Relaxed structures: W3Se2Te4

Biaxial strain was applied to W3Se2Te4 in the (0001) plane. Positive strain is tensile. Indices refer to the conventional cell of the ordered crystal (P-6m2). The atoms and the rest of the lattice relaxed, so that the only stress is the imposed one.

W3Se2Te4 (P-6m2), relaxed in r2SCAN+rVV10 (VASP):
{"group": "P-6m2", "cell": {"a": 3.457, "c": 21.569}, "sites": [["Se", "2g", 0, 0, 0.075], ["Te", "2i", "2/3", "1/3", 0.2315], ["Te", "2i", "2/3", "1/3", 0.4017], ["W", "1e", "2/3", "1/3", 0], ["W", "2g", 0, 0, 0.3166]]}

W3Se2Te4 (P-6m2), relaxed in rev-vdW-DF2 (VASP):
{"group": "P-6m2", "cell": {"a": 3.452, "c": 21.422}, "sites": [["Se", "2g", 0, 0, 0.0763], ["Te", "2i", "2/3", "1/3", 0.2296], ["Te", "2i", "2/3", "1/3", 0.4029], ["W", "1e", "2/3", "1/3", 0], ["W", "2g", 0, 0, 0.3162]]}

W3Se2Te4 (P-6m2), -1% biaxial strain in the (0001) plane, relaxed in r2SCAN+rVV10 (VASP):
{"group": "P-6m2", "cell": {"a": 3.423, "c": 21.658}, "sites": [["Se", "2g", 0, 0, 0.0752], ["Te", "2i", "2/3", "1/3", 0.2314], ["Te", "2i", "2/3", "1/3", 0.4022], ["W", "1e", "2/3", "1/3", 0], ["W", "2g", 0, 0, 0.3168]]}

W3Se2Te4 (P-6m2), -1% biaxial strain in the (0001) plane, relaxed in rev-vdW-DF2 (VASP):
{"group": "P-6m2", "cell": {"a": 3.418, "c": 21.509}, "sites": [["Se", "2g", 0, 0, 0.0766], ["Te", "2i", "2/3", "1/3", 0.2294], ["Te", "2i", "2/3", "1/3", 0.4033], ["W", "1e", "2/3", "1/3", 0], ["W", "2g", 0, 0, 0.3164]]}

W3Se2Te4 (P-6m2), +1% biaxial strain in the (0001) plane, relaxed in r2SCAN+rVV10 (VASP):
{"group": "P-6m2", "cell": {"a": 3.492, "c": 21.482}, "sites": [["Se", "2g", 0, 0, 0.0748], ["Te", "2i", "2/3", "1/3", 0.2316], ["Te", "2i", "2/3", "1/3", 0.4012], ["W", "1e", "2/3", "1/3", 0], ["W", "2g", 0, 0, 0.3164]]}

W3Se2Te4 (P-6m2), +1% biaxial strain in the (0001) plane, relaxed in rev-vdW-DF2 (VASP):
{"group": "P-6m2", "cell": {"a": 3.487, "c": 21.332}, "sites": [["Se", "2g", 0, 0, 0.0761], ["Te", "2i", "2/3", "1/3", 0.2297], ["Te", "2i", "2/3", "1/3", 0.4024], ["W", "1e", "2/3", "1/3", 0], ["W", "2g", 0, 0, 0.3161]]}

W3Se2Te4 (P-6m2), +2% biaxial strain in the (0001) plane, relaxed in r2SCAN+rVV10 (VASP):
{"group": "P-6m2", "cell": {"a": 3.527, "c": 21.394}, "sites": [["Se", "2g", 0, 0, 0.0746], ["Te", "2i", "2/3", "1/3", 0.2317], ["Te", "2i", "2/3", "1/3", 0.4007], ["W", "1e", "2/3", "1/3", 0], ["W", "2g", 0, 0, 0.3162]]}

W3Se2Te4 (P-6m2), +2% biaxial strain in the (0001) plane, relaxed in rev-vdW-DF2 (VASP):
{"group": "P-6m2", "cell": {"a": 3.522, "c": 21.247}, "sites": [["Se", "2g", 0, 0, 0.0759], ["Te", "2i", "2/3", "1/3", 0.2298], ["Te", "2i", "2/3", "1/3", 0.4019], ["W", "1e", "2/3", "1/3", 0], ["W", "2g", 0, 0, 0.3159]]}

W3Se2Te4 (P-6m2), +2% biaxial strain in the (0001) plane, other dimensions held, relaxed in r2SCAN+rVV10 (VASP):
{"group": "P-6m2", "cell": {"a": 3.527, "c": 21.569}, "sites": [["Se", "2g", 0, 0, 0.074], ["Te", "2i", "2/3", "1/3", 0.2319], ["Te", "2i", "2/3", "1/3", 0.3996], ["W", "1e", "2/3", "1/3", 0], ["W", "2g", 0, 0, 0.3158]]}

W3Se2Te4 (P-6m2), +2% biaxial strain in the (0001) plane, other dimensions held, relaxed in rev-vdW-DF2 (VASP):
{"group": "P-6m2", "cell": {"a": 3.522, "c": 21.422}, "sites": [["Se", "2g", 0, 0, 0.0754], ["Te", "2i", "2/3", "1/3", 0.2303], ["Te", "2i", "2/3", "1/3", 0.401], ["W", "1e", "2/3", "1/3", 0], ["W", "2g", 0, 0, 0.3157]]}
